Relaxed structures: Ti3Ir2Sn3

In Ti3Ir2Sn3, one Ti atom in 9 was replaced by Zr, Nb or W. All runs used one cell of 24 atoms, in which the atoms and the lattice relaxed.

Ti3Ir2Sn3 (P-62m), relaxed in r2SCAN:
{"group": "P-62m", "cell": {"a": 7.421, "c": 2.988}, "sites": [["Ir", "2d", "1/3", "2/3", 0.5], ["Sn", "3g", 0, 0.2552, 0.5], ["Ti", "3f", 0, 0.612, 0]]}

Ti3Ir2Sn3 (P-62m), relaxed in PBEsol:
{"group": "P-62m", "cell": {"a": 7.379, "c": 2.963}, "sites": [["Ir", "2d", "1/3", "2/3", 0.5], ["Sn", "3g", 0, 0.7453, 0.5], ["Ti", "3f", 0, 0.3881, 0]]}

Ti3Ir2Sn3 (P-62m), relaxed in HSE06:
{"group": "P-62m", "cell": {"a": 7.385, "c": 2.978}, "sites": [["Ir", "2d", "1/3", "2/3", 0.5], ["Sn", "3g", 0, 0.254, 0.5], ["Ti", "3f", 0, 0.612, 0]]}

Zr substituting for Ti in Ti3Ir2Sn3 (P-62m), 1 in 9, relaxed in r2SCAN:
{"group": "Amm2", "cell": {"a": 9.034, "b": 12.935, "c": 7.434}, "sites": [["Ir", "4e", 0.5, 0.1673, 0.5003], ["Ir", "8f", 0.171, 0.1695, 0.502], ["Sn", "2b", 0.5, 0, 0.744], ["Sn", "4c", 0.1694, 0, 0.7473], ["Sn", "4e", 0.5, 0.1279, 0.1271], ["Sn", "8f", 0.1695, 0.1284, 0.1259], ["Ti", "4c", 0.3384, 0, 0.3874], ["Ti", "4d", 0, 0.1946, 0.8037], ["Ti", "8f", 0.3343, 0.194, 0.8058], ["Zr", "2a", 0, 0, 0.3896]]}

Zr substituting for Ti in Ti3Ir2Sn3 (P-62m), 1 in 9, relaxed in PBEsol:
{"group": "Amm2", "cell": {"a": 8.957, "b": 12.855, "c": 7.393}, "sites": [["Ir", "4e", 0.5, 0.1672, 0.5002], ["Ir", "8f", 0.171, 0.1693, 0.5018], ["Sn", "2b", 0.5, 0, 0.7447], ["Sn", "4c", 0.1692, 0, 0.7478], ["Sn", "4e", 0.5, 0.1276, 0.1269], ["Sn", "8f", 0.1693, 0.1281, 0.1256], ["Ti", "4c", 0.3382, 0, 0.3879], ["Ti", "4d", 0, 0.1947, 0.8036], ["Ti", "8f", 0.3344, 0.194, 0.8058], ["Zr", "2a", 0, 0, 0.3898]]}

Zr substituting for Ti in Ti3Ir2Sn3 (P-62m), 1 in 9, relaxed in HSE06:
{"group": "Amm2", "cell": {"a": 8.988, "b": 12.905, "c": 7.393}, "sites": [["Ir", "4e", 0.5, 0.1696, 0.5025], ["Ir", "8f", 0.1702, 0.1712, 0.5044], ["Sn", "2b", 0.5, 0, 0.7413], ["Sn", "4c", 0.1697, 0, 0.7455], ["Sn", "4e", 0.5, 0.1265, 0.1258], ["Sn", "8f", 0.1692, 0.1266, 0.1262], ["Ti", "4c", 0.341, 0, 0.3825], ["Ti", "4d", 0, 0.1954, 0.8053], ["Ti", "8f", 0.334, 0.1954, 0.8059], ["Zr", "2a", 0, 0, 0.3894]]}

Nb substituting for Ti in Ti3Ir2Sn3 (P-62m), 1 in 9, relaxed in r2SCAN:
{"group": "Amm2", "cell": {"a": 8.929, "b": 12.941, "c": 7.436}, "sites": [["Ir", "4e", 0.5, 0.1681, 0.5021], ["Ir", "8f", 0.1669, 0.1697, 0.502], ["Nb", "2a", 0, 0, 0.3778], ["Sn", "2b", 0.5, 0, 0.741], ["Sn", "4c", 0.166, 0, 0.7427], ["Sn", "4e", 0.5, 0.1272, 0.1308], ["Sn", "8f", 0.1681, 0.1278, 0.1272], ["Ti", "4c", 0.3307, 0, 0.3868], ["Ti", "4d", 0, 0.1948, 0.8035], ["Ti", "8f", 0.3341, 0.1933, 0.8082]]}

Nb substituting for Ti in Ti3Ir2Sn3 (P-62m), 1 in 9, relaxed in PBEsol:
{"group": "Amm2", "cell": {"a": 8.861, "b": 12.857, "c": 7.394}, "sites": [["Ir", "4e", 0.5, 0.1676, 0.5018], ["Ir", "8f", 0.167, 0.1691, 0.5016], ["Nb", "2a", 0, 0, 0.3793], ["Sn", "2b", 0.5, 0, 0.7425], ["Sn", "4c", 0.1661, 0, 0.7439], ["Sn", "4e", 0.5, 0.1272, 0.13], ["Sn", "8f", 0.168, 0.1276, 0.1267], ["Ti", "4c", 0.3315, 0, 0.3873], ["Ti", "4d", 0, 0.1948, 0.8037], ["Ti", "8f", 0.334, 0.1934, 0.8078]]}

Nb substituting for Ti in Ti3Ir2Sn3 (P-62m), 1 in 9, relaxed in HSE06:
{"group": "Amm2", "cell": {"a": 8.892, "b": 12.896, "c": 7.396}, "sites": [["Ir", "4e", 0.5, 0.1689, 0.5027], ["Ir", "8f", 0.1669, 0.1707, 0.5027], ["Nb", "2a", 0, 0, 0.377], ["Sn", "2b", 0.5, 0, 0.7403], ["Sn", "4c", 0.1659, 0, 0.7425], ["Sn", "4e", 0.5, 0.126, 0.1306], ["Sn", "8f", 0.1681, 0.1267, 0.1268], ["Ti", "4c", 0.3292, 0, 0.3858], ["Ti", "4d", 0, 0.1954, 0.8038], ["Ti", "8f", 0.3341, 0.1938, 0.8086]]}

W substituting for Ti in Ti3Ir2Sn3 (P-62m), 1 in 9, relaxed in r2SCAN:
{"group": "Amm2", "cell": {"a": 8.854, "b": 12.952, "c": 7.441}, "sites": [["Ir", "4e", 0.5, 0.1678, 0.5018], ["Ir", "8f", 0.1649, 0.168, 0.5004], ["Sn", "2b", 0.5, 0, 0.7388], ["Sn", "4c", 0.1643, 0, 0.7425], ["Sn", "4e", 0.5, 0.1273, 0.1324], ["Sn", "8f", 0.1666, 0.1287, 0.1282], ["Ti", "4c", 0.3246, 0, 0.3861], ["Ti", "4d", 0, 0.1933, 0.8064], ["Ti", "8f", 0.3335, 0.1925, 0.8085], ["W", "2a", 0, 0, 0.374]]}

W substituting for Ti in Ti3Ir2Sn3 (P-62m), 1 in 9, relaxed in PBEsol:
{"group": "Amm2", "cell": {"a": 8.791, "b": 12.863, "c": 7.403}, "sites": [["Ir", "4e", 0.5, 0.1674, 0.5016], ["Ir", "8f", 0.1649, 0.1675, 0.5005], ["Sn", "2b", 0.5, 0, 0.7407], ["Sn", "4c", 0.1646, 0, 0.7439], ["Sn", "4e", 0.5, 0.1273, 0.1316], ["Sn", "8f", 0.1669, 0.1284, 0.1275], ["Ti", "4c", 0.3262, 0, 0.3864], ["Ti", "4d", 0, 0.1935, 0.8059], ["Ti", "8f", 0.3336, 0.1927, 0.8085], ["W", "2a", 0, 0, 0.3748]]}

W substituting for Ti in Ti3Ir2Sn3 (P-62m), 1 in 9, relaxed in HSE06:
{"group": "Amm2", "cell": {"a": 8.816, "b": 12.914, "c": 7.398}, "sites": [["Ir", "4e", 0.5, 0.1685, 0.5015], ["Ir", "8f", 0.1654, 0.1692, 0.5003], ["Sn", "2b", 0.5, 0, 0.7386], ["Sn", "4c", 0.1642, 0, 0.7432], ["Sn", "4e", 0.5, 0.1263, 0.1317], ["Sn", "8f", 0.1663, 0.128, 0.1284], ["Ti", "4c", 0.3224, 0, 0.3863], ["Ti", "4d", 0, 0.1932, 0.8076], ["Ti", "8f", 0.3327, 0.1927, 0.8076], ["W", "2a", 0, 0, 0.3756]]}
